Relaxed structures: CrSnO4

Films of CrSnO4 with (100) faces were cut to different thicknesses. Each has the bulk's composition, and bare surfaces. The in-plane lattice was held at the bulk's, and all atoms relaxed.

The (100) surface of CrSnO4 (I-4m2), 3.8 Å film, spin-polarized, relaxed in r2SCAN:
12
Lattice="3.7949 0 0 0 10.0724 0 0 0 14.8914" pbc="T T F"
O 0 9.083 5.675
O 1.897 6.71 6.489
O 1.897 3.79 6.697
Sn 0 7.397 6.68
Cr 0 0.091 7.144
O 1.897 0.627 7.063
Cr 1.897 5.128 7.747
O 0 5.663 7.828
Sn 1.897 2.361 8.212
O 0 8.827 8.194
O 0 1.674 8.403
O 1.897 4.047 9.217

The (100) surface of CrSnO4 (I-4m2), 3.8 Å film, spin-polarized, relaxed in PBEsol:
12
Lattice="3.783 0 0 0 10.1525 0 0 0 14.8914" pbc="T T F"
O 0 9.198 5.713
O 1.892 6.759 6.514
O 1.892 3.818 6.666
Sn 0 7.469 6.747
Cr 0 0.085 7.148
O 1.892 0.591 7.085
Cr 1.892 5.161 7.744
O 0 5.667 7.807
Sn 1.892 2.393 8.144
O 0 8.894 8.225
O 0 1.683 8.377
O 1.892 4.122 9.178

The (100) surface of CrSnO4 (I-4m2), 5.7 Å film, spin-polarized, relaxed in r2SCAN:
18
Lattice="3.7949 0 0 0 10.0724 0 0 0 16.7829" pbc="T T F"
O 1.897 7.077 5.893
O 0 5.429 6.344
Sn 0 7.493 6.444
Cr 1.897 5.119 6.709
O 0 9.48 6.651
O 1.897 3.343 6.776
O 1.897 0.151 8.391
O 0 1.648 8.391
Sn 1.897 2.242 8.391
O 1.897 5.636 8.391
O 0 7.821 8.391
Cr 0 9.864 8.391
O 1.897 3.343 10.007
Cr 1.897 5.119 10.073
O 0 9.48 10.132
Sn 0 7.493 10.339
O 0 5.429 10.439
O 1.897 7.077 10.89

The (100) surface of CrSnO4 (I-4m2), 5.7 Å film, spin-polarized, relaxed in PBEsol:
18
Lattice="3.783 0 0 0 10.1525 0 0 0 16.7829" pbc="T T F"
O 1.892 7.072 5.865
O 0 5.471 6.368
Sn 0 7.553 6.437
O 0 9.542 6.643
Cr 1.892 5.177 6.722
O 1.892 3.413 6.777
O 1.892 0.165 8.391
O 0 1.651 8.391
Sn 1.892 2.275 8.391
O 1.892 5.682 8.391
O 0 7.9 8.391
Cr 0 9.936 8.391
O 1.892 3.413 10.006
Cr 1.892 5.177 10.061
O 0 9.542 10.14
Sn 0 7.553 10.346
O 0 5.471 10.415
O 1.892 7.072 10.918

The (100) surface of CrSnO4 (I-4m2), 7.6 Å film, spin-polarized, relaxed in r2SCAN:
24
Lattice="3.7949 0 0 0 10.0724 0 0 0 18.6743" pbc="T T F"
O 1.897 7.075 6.059
O 1.897 3.39 6.289
O 0 5.5 6.493
O 0 9.584 6.539
Cr 1.897 5.045 6.642
Sn 0 7.573 6.556
O 0 1.889 8.075
Sn 1.897 2.489 8.211
Cr 0 9.985 8.279
O 1.897 0.318 8.394
O 1.897 4.627 8.402
O 0 7.995 8.487
O 1.897 2.959 10.188
O 0 5.354 10.281
O 0 9.664 10.272
Cr 1.897 4.949 10.396
Sn 0 7.525 10.463
O 1.897 6.925 10.6
Cr 0 0.009 12.032
Sn 1.897 2.537 12.118
O 1.897 4.548 12.135
O 1.897 0.464 12.182
O 0 8.427 12.385
O 0 2.039 12.615

The (100) surface of CrSnO4 (I-4m2), 7.6 Å film, spin-polarized, relaxed in PBEsol:
24
Lattice="3.783 0 0 0 10.1525 0 0 0 18.6743" pbc="T T F"
O 1.892 7.08 6.059
O 1.892 3.459 6.329
O 0 5.547 6.548
O 0 9.646 6.545
Sn 0 7.635 6.562
Cr 1.892 5.121 6.716
O 0 1.858 8.084
Sn 1.892 2.493 8.193
Cr 0 10.054 8.285
O 1.892 0.314 8.386
O 1.892 4.695 8.432
O 0 8.088 8.502
O 1.892 3.012 10.172
O 0 9.772 10.242
O 0 5.391 10.289
Cr 1.892 4.978 10.39
Sn 0 7.569 10.481
O 1.892 6.934 10.59
Cr 0 0.044 11.959
O 1.892 0.47 12.126
Sn 1.892 2.559 12.112
O 1.892 4.57 12.13
O 0 8.535 12.346
O 0 2.004 12.615
